Relaxed structures: Fe4Al3Ge

In Fe4Al3Ge, every Fe atom was replaced by Mn, Co or Ru. Each began in the structure of Fe4Al3Ge, and the atoms and the lattice relaxed within its symmetry.

Fe4Al3Ge (P4/mmm), spin-polarized, relaxed in HSE06 (doubtful):
{"group": "P4/mmm", "cell": {"a": 2.803, "c": 12.593}, "sites": [["Al", "1c", 0.5, 0.5, 0], ["Al", "2h", 0.5, 0.5, 0.2807], ["Fe", "2g", 0, 0, 0.1414], ["Fe", "2g", 0, 0, 0.3905], ["Ge", "1d", 0.5, 0.5, 0.5]]}

Co4Al3Ge (P4/mmm), spin-polarized, relaxed in r2SCAN:
{"group": "P4/mmm", "cell": {"a": 2.842, "c": 11.347}, "sites": [["Al", "1c", 0.5, 0.5, 0], ["Al", "2h", 0.5, 0.5, 0.2483], ["Co", "2g", 0, 0, 0.1246], ["Co", "2g", 0, 0, 0.3789], ["Ge", "1d", 0.5, 0.5, 0.5]]}

Ru4Al3Ge (P4/mmm), relaxed in r2SCAN:
{"group": "P4/mmm", "cell": {"a": 2.989, "c": 11.917}, "sites": [["Al", "1c", 0.5, 0.5, 0], ["Al", "2h", 0.5, 0.5, 0.2472], ["Ge", "1d", 0.5, 0.5, 0.5], ["Ru", "2g", 0, 0, 0.1251], ["Ru", "2g", 0, 0, 0.3786]]}

Ru4Al3Ge (P4/mmm), relaxed in HSE06:
{"group": "P4/mmm", "cell": {"a": 2.972, "c": 11.915}, "sites": [["Al", "1c", 0.5, 0.5, 0], ["Al", "2h", 0.5, 0.5, 0.2467], ["Ge", "1d", 0.5, 0.5, 0.5], ["Ru", "2g", 0, 0, 0.1253], ["Ru", "2g", 0, 0, 0.3793]]}

Ru4Al3Ge (P4/mmm), held on the lattice of Fe4Al3Ge, relaxed in PBEsol:
{"group": "P4/mmm", "cell": {"a": 2.846, "c": 11.323}, "sites": [["Al", "1c", 0.5, 0.5, 0], ["Al", "2h", 0.5, 0.5, 0.2473], ["Ge", "1d", 0.5, 0.5, 0.5], ["Ru", "2g", 0, 0, 0.1247], ["Ru", "2g", 0, 0, 0.3766]]}

Ru4Al3Ge (P4/mmm), held on the lattice of Fe4Al3Ge, relaxed in r2SCAN:
{"group": "P4/mmm", "cell": {"a": 2.853, "c": 11.337}, "sites": [["Al", "1c", 0.5, 0.5, 0], ["Al", "2h", 0.5, 0.5, 0.2473], ["Ge", "1d", 0.5, 0.5, 0.5], ["Ru", "2g", 0, 0, 0.1248], ["Ru", "2g", 0, 0, 0.3767]]}

Ru4Al3Ge (P4/mmm), held on the lattice of Fe4Al3Ge, relaxed in HSE06 (doubtful: a control may not isolate what it is meant to, or may not be quite as described):
{"group": "P4/mmm", "cell": {"a": 2.81, "c": 11.804}, "sites": [["Al", "1c", 0.5, 0.5, 0], ["Al", "2h", 0.5, 0.5, 0.2482], ["Ge", "1d", 0.5, 0.5, 0.5], ["Ru", "2g", 0, 0, 0.1252], ["Ru", "2g", 0, 0, 0.3778]]}
